Tetragonal ErNd4Ni2Ga from first principles

The starting structure is that of Er5Ni2In (I4/mcm), with the Er on one of its sites replaced by Nd, and In replaced by Ga.

Method
VASP relaxed the atoms and the lattice in PBE, with PBE PAW potentials (Ni_pv, Ga_d, Nd_3, Er_3), a 520 eV cutoff, Gaussian smearing of 0.1 eV and 5×5×5 k-points along the computed cell's own vectors. The spins are collinear and spin–orbit coupling is left out, so no moment has an orbital part. An atom's moment is the part within a sphere round it, so the atoms' moments needn't add up to the cell's.

Computing times, on virtual CPUs of a shared server
Method | k-points | Work | Runs | Total CPU time
PBE (VASP) | 5×5×5 | 1 cell of 16 atoms, relaxed | 5 | 8.3 h
A total includes any relaxation, mostly from another method's geometry, and further runs for band edges, spin states, other properties or references, whose cells and meshes can differ.

The 4f electrons of Nd are frozen in the core, as in Nd³⁺, so no computed moment includes theirs. By Hund's rules the free ion has 3.27 μB, from spin and orbit together, and a crystal's field can lower that. The 4f electrons of Er are frozen in the core, as in Er³⁺, so no computed moment includes theirs. By Hund's rules the free ion has 9 μB, from spin and orbit together, and a crystal's field can lower that. The PBE formation energy is against the pure elements, each relaxed by the same method, and has no fitted corrections. In a test on known compounds, such values lay typically 0.05 eV per atom from measured enthalpies, and over 0.18 in one case of ten. It doesn't show whether the crystal is stable against other compounds.

Structure
The crystal is tetragonal, I4/mcm (No. 140), with a = 7.798 Å, c = 13.226 Å. These and the sites are of the conventional cell, and the computed one has 16 atoms.

Element | Site | Position | Spin moment in PBE, without the 4f electrons of Nd and Er (μB)
Ni | 8h | 0.1256, 0.3744, 0 | 0.00
Ga | 4a | 0, 0, 1/4 | 0.00
Nd | 16l | 0.3365, 0.1635, 0.1390 | 0.00
Er | 4c | 0, 0, 0 | 0.00

Results
Net spin moment of the 16-atom cell, without the 4f electrons of Nd and Er: PBE gives 0.00 μB
Formation energy: PBE gives −0.331 eV/atom
Volume: PBE gives 25.13 Å³ per atom

In PBE the state given has no atom with a moment of 0.1 μB or more, and no gap or one of under 0.1 eV. Its spins started with sizes of 1.5 μB on Ni. The crystal was first relaxed from a start with parallel spins, and two other patterns of signs were then tried at that geometry. Both ended with much the same moments as the first. An order that wasn't tried may lie lower. The relaxation kept the symmetry of the atoms and their starting spins. Any distortions of under 0.02 Å were then averaged out.